Computed properties of Ba2Au2SnAs (P-6m2)

The starting structure is a calculated one from the Open Quantum Materials Database.

Our DFT code relaxed the cell in r2SCAN, with our DFT code's soft PAW datasets, plane waves to 500 eV, Gaussian smearing of 0.1 eV. A copy was also relaxed with PBEsol (our DFT code).

Computing times, on virtual CPUs of a shared AMD EPYC server
Method | k-points | One run
r2SCAN (our DFT code) | 9×9×4 | 65 s on 1 CPU
PBEsol (our DFT code) | 9×9×4 | 36 s on 1 CPU
rMS-RPBEl (VASP) | 9×9×4 | not given
TPSS (VASP) | 9×9×4 | not given
HSE06 (our DFT code) | 7×7×3 | 65 s on 4 CPUs
One run is the wall time to compute the 6-atom cell from scratch, at fixed geometry with those k-points, plus any analysis of its bands, orbitals and charges, which differs between methods.

The plasma energy is the unscreened one, from the bands' slopes on the Fermi surface, which was sampled on a fine grid of its own, and not on the k-mesh. It is not the plasmon's energy, which is shifted by transitions between bands. Among metals that have been measured, Drude fits to optical data mostly come within 10% of such values for simple and noble metals. They are up to about 40% lower for transition metals and their compounds, and lower still for strongly correlated ones. The mean over directions is a root mean square, and can be far from the value in any one direction: here the values in the basal plane and along c differ by a factor of up to 6.8. In so anisotropic a metal, the value for the direction that conducts least is rough, and can be off twofold or more. Spin-orbit coupling can matter with Au: in tests on metals with 5d elements, it lowered the plasma energy by 5% typically and 17% at most. The resistivity is only the part that phonons cause in a perfect, ordered crystal, by the Boltzmann equation with harmonic phonons and no thermal expansion. In tests, half of 74 compounds measured 1.1 to 2 times r2SCAN's value, or 1.2 to 2.1 times PBEsol's, in part from their defects. A quarter measured more, carbides often several times as much, and a few about a third less than was computed. Spin-orbit coupling is left out, and can matter with Au: in tests with Ta, W, Re, Ir and Pt, leaving it out put the resistivity 4 to 36% low. The mean over directions is the inverse of the mean conductivity, and is near a polycrystal's value.

Hexagonal, P-6m2 (No. 187), with a = 4.641 Å, c = 9.623 Å
As 1e (2/3, 1/3, 0)
Sn 1d (1/3, 2/3, 1/2)
Ba 2g (0, 0, 0.234)
Au 1c (1/3, 2/3, 0), 1f (2/3, 1/3, 1/2)

Formation energy (eV/atom): r2SCAN gives −0.922, PBEsol gives −0.809
Volume per atom (Å³): r2SCAN gives 29.92, PBEsol gives 28.75
Resistivity from phonons at 300 K (mean over directions), in μΩ cm: r2SCAN gives 111.0, PBEsol gives 120.7
Drude plasma energy (mean over directions), in eV: r2SCAN gives 3.06, PBEsol gives 3.01

It has no band gap in r2SCAN. It has none in HSE06 either.

At 0 K, r2SCAN finds no imaginary vibration in a supercell of 108 atoms.